Relaxed structures: Al2AsSb

In Al2AsSb, every As atom was replaced by N or P. Each began in the structure of Al2AsSb, and the atoms and the lattice relaxed within its symmetry.

Al2PSb (P-4m2), held on the lattice of Al2AsSb, relaxed in PBEsol (VASP):
{"group": "P-4m2", "cell": {"a": 4.19, "c": 5.927}, "sites": [["Al", "2g", 0, 0.5, 0.7776], ["P", "1a", 0, 0, 0], ["Sb", "1c", 0.5, 0.5, 0.5]]}
